Crystal record: Ni5Ag3 (Cmmm)

This crystal was built from Pt5Cu3 (Cmmm) by replacing Pt by Ni, then replacing Cu by Ag.

Method
We optimised the atoms and lattice with plane-wave r2SCAN in our DFT code, keeping the symmetry. For comparison we relaxed it with the hybrid HSE06 (our DFT code) and PBEsol (our DFT code).

Computing times, on virtual CPUs of a shared AMD EPYC server
Method | k-points | One run
r2SCAN (our DFT code) | 8×8×11 | 2.1 min on 2 CPUs
r2SCAN (VASP) | 8×8×11 | not given
PBEsol (our DFT code) | 8×8×11 | 1.7 min on 1 CPU
r2SCAN (our DFT code, second run) | 8×8×11 | 66 s on 2 CPUs
HSE06 (our DFT code) | 7×7×9 | 96 s on 16 CPUs
HSE12s (our DFT code) | 7×7×9 | 3.9 min on 16 CPUs
PBEsol+DMFT (w2dynamics) | 10×6×6 | not given
One run is the wall time to compute the 8-atom cell from scratch, at fixed geometry with those k-points, plus any analysis of its bands, orbitals and charges, which differs between methods. DMFT's k-points and times are for primitive cells, which can have fewer atoms, and one run covers its bands and all the iterations of its loop.

r2SCAN tends to overstate a metal's moments. HSE06 tends to make a metal's bands too wide and its moments too large, so a GGA is often nearer to measurement. The density of states is a broadened average over interpolated bands, and can be 20% or more from the value at the Fermi level itself. Bulk Ni5Ag3 was computed with parallel spins. At its relaxed geometry under PBEsol, one antiparallel start ends within 15 meV per magnetic atom, so the true order is left open. That test may not hold for r2SCAN, which finds much larger moments.

Structure
The crystal is orthorhombic (Cmmm). Its primitive cell in extended XYZ format, in Å:
8
Lattice="3.7213 -3.7954 0 3.7213 3.7954 0 0 0 3.6814" pbc="T T T"
Ag 3.721 0 0
Ag 3.721 -1.946 1.841
Ag 3.721 1.946 1.841
Ni 0 0 0
Ni 1.861 1.898 0
Ni 1.861 -1.898 0
Ni 1.778 0 1.841
Ni 5.664 0 1.841

Properties
Formation energy (eV/atom): r2SCAN gives 0.318, PBEsol gives 0.270
Spin moment per atom (μB): r2SCAN gives 0.36, HSE06 gives 0.63, PBEsol gives 0.26
Volume per atom (Å³): r2SCAN gives 13.00, PBEsol gives 12.71
Density of states at E_F (states/eV per atom): r2SCAN gives 0.95, HSE06 gives 0.30, PBEsol gives 1.34
Highest phonon at Γ (cm⁻¹): PBEsol gives 259

It has no band gap in r2SCAN, and the states at the Fermi level are mainly Ni d. It has none in HSE06 or HSE12s either. Dynamical mean-field theory (PBEsol+DMFT in w2dynamics; U = 8.5 eV and J = 0.93 eV on Ni d) describes the paramagnet at 600 K. Such results depend on U and J. The paramagnet is a Fermi liquid. It has a mass enhancement of 3.0 and no large unscreened d moment.

Stability
At 0 K, PBEsol finds no imaginary vibration at the zone centre, though the machine-learned potential SevenNet-0 finds it unstable, with imaginary vibration in a supercell of 64 atoms (down to 41i cm⁻¹). In r2SCAN it is unstable against its elements.